Relaxed structures: Na2TaNbO6

In Na2TaNbO6, every Na atom was replaced by Li, K, Cu or Ag. Each began in the structure of Na2TaNbO6, and the atoms and the lattice relaxed within its symmetry.

Cu2TaNbO6 (R3), held on the lattice of Na2TaNbO6, relaxed in PBE (VASP):
{"group": "R3", "cell": {"a": 5.544, "c": 13.825}, "sites": [["Cu", "3a", 0, 0, 0.2417], ["Cu", "3a", 0, 0, 0.7439], ["Nb", "3a", 0, 0, 0.0077], ["O", "9b", 0.0055, 0.3901, 0.7407], ["O", "9b", 0.0067, 0.6167, 0.2406], ["Ta", "3a", 0, 0, 0.5064]]}
